Relaxed structures: Ag2BiGaSe4

In Ag2BiGaSe4, every Se atom was replaced by S or Te. Each began in the structure of Ag2BiGaSe4, and the atoms and the lattice relaxed within its symmetry.

Ag2BiGaSe4 (I-4), relaxed in r2SCAN (our DFT code):
{"group": "I-4", "cell": {"a": 6.126, "c": 12.068}, "sites": [["Ag", "2a", 0, 0, 0], ["Ag", "2d", 0, 0.5, 0.75], ["Bi", "2b", 0, 0, 0.5], ["Ga", "2c", 0, 0.5, 0.25], ["Se", "8g", 0.2186, 0.7459, 0.1384]]}

Ag2BiGaSe4 (I-4), relaxed in LDA (VASP):
{"group": "I-4", "cell": {"a": 5.964, "c": 11.975}, "sites": [["Ag", "2a", 0, 0, 0], ["Ag", "2d", 0, 0.5, 0.75], ["Bi", "2b", 0, 0, 0.5], ["Ga", "2c", 0, 0.5, 0.25], ["Se", "8g", 0.2188, 0.7551, 0.1387]]}

Ag2BiGaS4 (I-4), relaxed in r2SCAN (our DFT code):
{"group": "I-4", "cell": {"a": 5.851, "c": 11.56}, "sites": [["Ag", "2a", 0, 0, 0], ["Ag", "2d", 0, 0.5, 0.75], ["Bi", "2b", 0, 0, 0.5], ["Ga", "2c", 0, 0.5, 0.25], ["S", "8g", 0.2165, 0.7416, 0.1393]]}

Ag2BiGaS4 (I-4), relaxed in PBEsol (our DFT code):
{"group": "I-4", "cell": {"a": 5.758, "c": 11.543}, "sites": [["Ag", "2a", 0, 0, 0], ["Ag", "2d", 0, 0.5, 0.75], ["Bi", "2b", 0, 0, 0.5], ["Ga", "2c", 0, 0.5, 0.25], ["S", "8g", 0.2172, 0.7487, 0.1393]]}

Ag2BiGaS4 (I-4), relaxed in LDA (VASP):
{"group": "I-4", "cell": {"a": 5.686, "c": 11.482}, "sites": [["Ag", "2a", 0, 0, 0], ["Ag", "2d", 0, 0.5, 0.75], ["Bi", "2b", 0, 0, 0.5], ["Ga", "2c", 0, 0.5, 0.25], ["S", "8g", 0.2165, 0.7513, 0.1397]]}

Ag2BiGaTe4 (I-4), relaxed in PBEsol (our DFT code):
{"group": "I-4", "cell": {"a": 6.428, "c": 12.891}, "sites": [["Ag", "2a", 0, 0, 0], ["Ag", "2d", 0, 0.5, 0.75], ["Bi", "2b", 0, 0, 0.5], ["Ga", "2c", 0, 0.5, 0.25], ["Te", "8g", 0.222, 0.7614, 0.1371]]}

Ag2BiGaTe4 (I-4), relaxed in LDA (VASP):
{"group": "I-4", "cell": {"a": 6.359, "c": 12.789}, "sites": [["Ag", "2a", 0, 0, 0], ["Ag", "2d", 0, 0.5, 0.75], ["Bi", "2b", 0, 0, 0.5], ["Ga", "2c", 0, 0.5, 0.25], ["Te", "8g", 0.2215, 0.7637, 0.1374]]}

Ag2BiGaTe4 (I-4), relaxed in HSE06 (our DFT code):
{"group": "I-4", "cell": {"a": 6.535, "c": 12.988}, "sites": [["Ag", "2a", 0, 0, 0], ["Ag", "2d", 0, 0.5, 0.75], ["Bi", "2b", 0, 0, 0.5], ["Ga", "2c", 0, 0.5, 0.25], ["Te", "8g", 0.2221, 0.7527, 0.1367]]}

Ag2BiGaS4 (I-4), held on the lattice of Ag2BiGaSe4, relaxed in r2SCAN (our DFT code):
{"group": "I-4", "cell": {"a": 6.126, "c": 12.071}, "sites": [["Ag", "2a", 0, 0, 0], ["Ag", "2d", 0, 0.5, 0.75], ["Bi", "2b", 0, 0, 0.5], ["Ga", "2c", 0, 0.5, 0.25], ["S", "8g", 0.2173, 0.7294, 0.1385]]}

Ag2BiGaS4 (I-4), held on the lattice of Ag2BiGaSe4, relaxed in PBEsol (our DFT code):
{"group": "I-4", "cell": {"a": 6.037, "c": 12.049}, "sites": [["Ag", "2a", 0, 0, 0], ["Ag", "2d", 0, 0.5, 0.75], ["Bi", "2b", 0, 0, 0.5], ["Ga", "2c", 0, 0.5, 0.25], ["S", "8g", 0.2183, 0.7382, 0.1383]]}

Ag2BiGaS4 (I-4), held on the lattice of Ag2BiGaSe4, relaxed in LDA (VASP):
{"group": "I-4", "cell": {"a": 5.964, "c": 11.975}, "sites": [["Ag", "2a", 0, 0, 0], ["Ag", "2d", 0, 0.5, 0.75], ["Bi", "2b", 0, 0, 0.5], ["Ga", "2c", 0, 0.5, 0.25], ["S", "8g", 0.2177, 0.7423, 0.1387]]}

Ag2BiGaS4 (I-4), held on the lattice of Ag2BiGaSe4, relaxed in HSE06 (our DFT code):
{"group": "I-4", "cell": {"a": 6.152, "c": 12.089}, "sites": [["Ag", "2a", 0, 0, 0], ["Ag", "2d", 0, 0.5, 0.75], ["Bi", "2b", 0, 0, 0.5], ["Ga", "2c", 0, 0.5, 0.25], ["S", "8g", 0.2187, 0.7246, 0.1377]]}
